Relaxed structures: AuCuNi3Sn2

One point defect at a time was put into AuCuNi3Sn2: Cu vacancy; Sn-on-Au antisite. The perfect cell has 35 atoms. Its lattice was held, and the atoms relaxed.

AuCuNi3Sn2 (P1), relaxed in r2SCAN:
35
Lattice="-5.8689 5.9165 0.4057 -4.2386 -5.9165 -4.4615 -7.4992 -1.9722 5.273" pbc="T T T"
Au -6.46 -1.971 -3.305
Cu -4.027 -3.945 -3.011
Cu -9.896 -1.973 -2.605
Ni -8.297 -3.945 -2.539
Ni -8.297 0 -2.539
Sn -6.092 -3.944 -1.173
Sn -6.092 0 -1.173
Ni -7.891 -5.916 -1.074
Ni -7.891 -1.972 -1.074
Ni -7.891 1.973 -1.074
Sn -11.961 -1.972 -0.767
Sn -3.475 -1.973 -0.61
Sn -9.344 -3.945 -0.204
Sn -9.344 -0.001 -0.204
Sn -15.213 -1.973 0.201
Ni -5.819 -1.972 0.357
Ni -5.819 1.972 0.357
Ni -11.688 -3.945 0.762
Ni -11.688 0 0.762
Au -2.222 0.001 1.156
Au -8.091 -1.971 1.562
Au -8.091 1.973 1.562
Cu -5.657 0 1.856
Au -13.959 0.001 1.968
Ni -9.927 -3.945 2.329
Cu -11.526 -1.973 2.262
Ni -9.927 0 2.329
Cu -11.526 1.972 2.262
Ni -9.927 3.944 2.329
Sn -7.722 0 3.694
Ni -9.521 -1.972 3.793
Ni -9.521 1.973 3.793
Sn -13.591 1.972 4.1
Sn -10.974 -0.001 4.663
Ni -13.318 3.944 5.63

AuCuNi3Sn2 (P1), relaxed in PBEsol:
35
Lattice="-5.799 5.8852 0.4186 -4.1778 -5.8852 -4.4522 -7.4203 -1.9617 5.2893" pbc="T T T"
Au -6.369 -1.961 -3.279
Cu -3.99 -3.924 -3.025
Cu -9.789 -1.962 -2.606
Ni -8.194 -3.924 -2.514
Ni -8.194 0 -2.514
Sn -5.993 -3.923 -1.168
Sn -5.993 0 -1.168
Ni -7.803 -5.885 -1.061
Ni -7.803 -1.961 -1.061
Ni -7.803 1.962 -1.061
Sn -11.792 -1.962 -0.749
Sn -3.421 -1.962 -0.584
Sn -9.221 -3.924 -0.166
Sn -9.221 -0.001 -0.166
Sn -15.02 -1.962 0.253
Ni -5.758 -1.962 0.367
Ni -5.758 1.961 0.367
Ni -11.557 -3.924 0.785
Ni -11.557 0 0.785
Au -2.191 0.001 1.174
Au -7.99 -1.961 1.592
Au -7.99 1.963 1.592
Cu -5.611 0 1.846
Au -13.789 0.001 2.011
Cu -11.41 -1.962 2.265
Cu -11.41 1.961 2.265
Ni -9.815 -3.924 2.357
Ni -9.815 0 2.357
Ni -9.815 3.923 2.357
Sn -7.614 0 3.703
Ni -9.424 -1.961 3.81
Ni -9.424 1.962 3.81
Sn -13.413 1.962 4.122
Sn -10.842 -0.001 4.705
Ni -7.379 -1.962 5.237

A neutral Cu vacancy in AuCuNi3Sn2 (P1), 35-atom cell, relaxed in r2SCAN:
34
Lattice="-5.8689 5.9165 0.4057 -4.2386 -5.9165 -4.4615 -7.4992 -1.9722 5.273" pbc="T T T"
Au -6.533 -2.014 -3.325
Cu -4.019 -3.941 -2.989
Cu -9.906 -1.997 -2.624
Ni -8.323 -3.98 -2.535
Ni -8.299 -0.016 -2.535
Sn -6.106 -3.967 -1.156
Sn -6.112 -0.014 -1.194
Ni -7.895 -5.919 -1.062
Ni -7.898 -1.987 -1.074
Ni -7.892 1.985 -1.075
Sn -11.965 -1.964 -0.749
Sn -3.476 -1.943 -0.633
Sn -9.365 -3.928 -0.195
Sn -9.342 0.002 -0.197
Sn -15.202 -1.981 0.199
Ni -5.814 -1.972 0.335
Ni -5.804 1.952 0.32
Ni -11.706 -3.929 0.809
Ni -11.685 -0.005 0.802
Au -2.215 -0.002 1.16
Au -8.094 -1.958 1.562
Au -8.052 2.019 1.558
Cu -5.691 -0.013 1.865
Au -13.996 -0.005 1.96
Ni -9.911 -3.918 2.334
Ni -9.875 0.026 2.325
Cu -11.504 1.984 2.262
Ni -9.92 3.955 2.311
Sn -7.703 0.026 3.729
Ni -9.474 -1.961 3.796
Ni -9.506 1.973 3.79
Sn -13.571 1.973 4.091
Sn -10.972 -0.036 4.629
Ni -13.307 3.945 5.636

A neutral Cu vacancy in AuCuNi3Sn2 (P1), 35-atom cell, relaxed in PBEsol:
34
Lattice="-5.799 5.8852 0.4186 -4.1778 -5.8852 -4.4522 -7.4203 -1.9617 5.2893" pbc="T T T"
Au -6.454 -2.021 -3.302
Cu -3.987 -3.913 -3.003
Cu -9.795 -1.996 -2.629
Ni -8.223 -3.966 -2.512
Ni -8.201 -0.016 -2.506
Sn -5.974 -0.016 -1.252
Sn -6.009 -3.955 -1.135
Ni -7.807 -1.975 -1.061
Ni -7.804 1.968 -1.065
Ni -7.811 -5.887 -1.046
Sn -11.798 -1.949 -0.743
Sn -3.415 -1.94 -0.606
Sn -9.249 -3.896 -0.16
Sn -9.211 -0.001 -0.152
Sn -15.012 -1.968 0.252
Ni -5.75 -1.944 0.331
Ni -5.748 1.918 0.323
Ni -11.554 -0.028 0.841
Ni -11.582 -3.877 0.851
Au -2.188 0.003 1.177
Au -7.97 -1.946 1.599
Au -7.951 1.998 1.589
Cu -5.661 -0.017 1.866
Au -13.839 0.015 1.996
Cu -11.391 1.979 2.254
Ni -9.814 3.939 2.338
Ni -9.797 -3.889 2.363
Ni -9.758 0.021 2.354
Ni -9.375 -1.951 3.811
Sn -7.604 0.039 3.765
Ni -9.416 1.967 3.804
Sn -13.392 1.957 4.12
Sn -10.846 -0.039 4.664
Ni -13.169 3.922 5.666

A neutral Sn-on-Au antisite in AuCuNi3Sn2 (P1), 35-atom cell, relaxed in r2SCAN:
35
Lattice="-5.8689 5.9165 0.4057 -4.2386 -5.9165 -4.4615 -7.4992 -1.9722 5.273" pbc="T T T"
Au -6.541 -2.011 -3.318
Cu -3.984 -3.919 -2.958
Ni -8.252 -3.982 -2.599
Cu -9.924 -2.031 -2.585
Ni -8.253 -0.016 -2.576
Sn -6.096 -0.058 -1.191
Ni -7.857 -5.918 -1.075
Sn -6.134 -3.905 -1.139
Ni -7.974 -1.978 -1.068
Ni -7.858 1.97 -1.082
Sn -11.973 -1.958 -0.705
Sn -3.51 -1.969 -0.707
Sn -9.474 -4.034 -0.359
Sn -9.466 0.116 -0.37
Sn -15.235 -1.965 0.153
Ni -5.839 -1.964 0.446
Ni -5.804 1.862 0.375
Ni -11.682 0.043 0.794
Ni -11.705 -3.878 0.881
Au -2.26 -0.018 1.111
Ni -17.547 -1.983 1.223
Sn -8.124 -1.943 1.498
Au -8.063 2.009 1.561
Au -13.958 -0.003 1.958
Cu -5.672 -0.019 1.975
Ni -9.774 0.023 2.233
Ni -9.785 -3.917 2.252
Cu -11.474 -1.904 2.319
Cu -11.505 1.958 2.338
Ni -9.873 3.937 2.302
Ni -9.449 -1.973 3.747
Ni -9.516 1.986 3.796
Sn -7.77 0.059 3.893
Sn -13.584 1.911 4.242
Sn -11.002 -0.027 4.545

A neutral Sn-on-Au antisite in AuCuNi3Sn2 (P1), 35-atom cell, relaxed in PBEsol:
35
Lattice="-5.799 5.8852 0.4186 -4.1778 -5.8852 -4.4522 -7.4203 -1.9617 5.2893" pbc="T T T"
Au -6.457 -1.999 -3.298
Cu -3.964 -3.908 -2.968
Ni -8.154 -3.959 -2.57
Cu -9.821 -2.018 -2.592
Ni -8.156 -0.013 -2.554
Sn -6.005 -0.061 -1.191
Ni -7.762 -5.887 -1.062
Sn -6.042 -3.876 -1.131
Ni -7.89 -1.966 -1.056
Ni -7.768 1.964 -1.077
Sn -11.8 -1.95 -0.688
Sn -3.445 -1.959 -0.666
Sn -9.353 -4.018 -0.32
Sn -9.34 0.125 -0.332
Sn -15.041 -1.95 0.2
Ni -5.743 1.845 0.385
Ni -5.769 -1.947 0.452
Ni -11.548 0.043 0.816
Ni -11.579 -3.857 0.909
Au -2.207 -0.011 1.14
Ni -17.343 -1.975 1.244
Sn -8.024 -1.936 1.523
Au -7.964 1.987 1.589
Au -13.784 0.003 1.999
Cu -5.627 -0.016 1.976
Ni -9.684 -3.902 2.286
Cu -11.362 -1.89 2.326
Ni -9.673 0.022 2.267
Cu -11.385 1.95 2.339
Ni -9.755 3.921 2.331
Ni -9.353 -1.968 3.766
Ni -9.417 1.975 3.811
Sn -7.667 0.061 3.896
Sn -13.399 1.893 4.255
Sn -10.867 -0.035 4.597
